Relaxed structures: MnFe2Al

In MnFe2Al, one Al atom in 8 was replaced by Zn, Ga or Sn. All runs used one cell of 32 atoms, in which the atoms and the lattice relaxed.

MnFe2Al (I4/mmm), spin-polarized, relaxed in r2SCAN:
{"group": "I4/mmm", "cell": {"a": 3.98, "c": 5.645}, "sites": [["Al", "2b", 0, 0, 0.5], ["Fe", "4d", 0, 0.5, 0.25], ["Mn", "2a", 0, 0, 0]]}

Zn substituting for Al in MnFe2Al (I4/mmm), 1 in 8, spin-polarized, relaxed in PBEsol:
{"group": "I4/mmm", "cell": {"a": 7.919, "c": 11.179}, "sites": [["Al", "2a", 0, 0, 0], ["Al", "4c", 0, 0.5, 0], ["Al", "8f", 0.25, 0.25, 0.25], ["Fe", "16n", 0, 0.2493, 0.1247], ["Fe", "16n", 0, 0.2509, 0.3746], ["Mn", "4d", 0, 0.5, 0.25], ["Mn", "4e", 0, 0, 0.2508], ["Mn", "8h", 0.2492, 0.2492, 0.5], ["Zn", "2b", 0, 0, 0.5]]}

Ga substituting for Al in MnFe2Al (I4/mmm), 1 in 8, spin-polarized, relaxed in PBEsol:
{"group": "I4/mmm", "cell": {"a": 7.921, "c": 11.18}, "sites": [["Al", "2a", 0, 0, 0], ["Al", "4c", 0, 0.5, 0], ["Al", "8f", 0.25, 0.25, 0.25], ["Fe", "16n", 0, 0.25, 0.1248], ["Fe", "16n", 0, 0.2505, 0.375], ["Ga", "2b", 0, 0, 0.5], ["Mn", "4d", 0, 0.5, 0.25], ["Mn", "4e", 0, 0, 0.2495], ["Mn", "8h", 0.2496, 0.2496, 0]]}

Sn substituting for Al in MnFe2Al (I4/mmm), 1 in 8, spin-polarized, relaxed in PBEsol:
{"group": "I4/mmm", "cell": {"a": 7.959, "c": 11.295}, "sites": [["Al", "2a", 0, 0, 0], ["Al", "4c", 0, 0.5, 0], ["Al", "8f", 0.25, 0.25, 0.25], ["Fe", "16n", 0, 0.2489, 0.125], ["Fe", "16n", 0, 0.2566, 0.3712], ["Mn", "4d", 0, 0.5, 0.25], ["Mn", "4e", 0, 0, 0.2465], ["Mn", "8h", 0.247, 0.247, 0], ["Sn", "2b", 0, 0, 0.5]]}
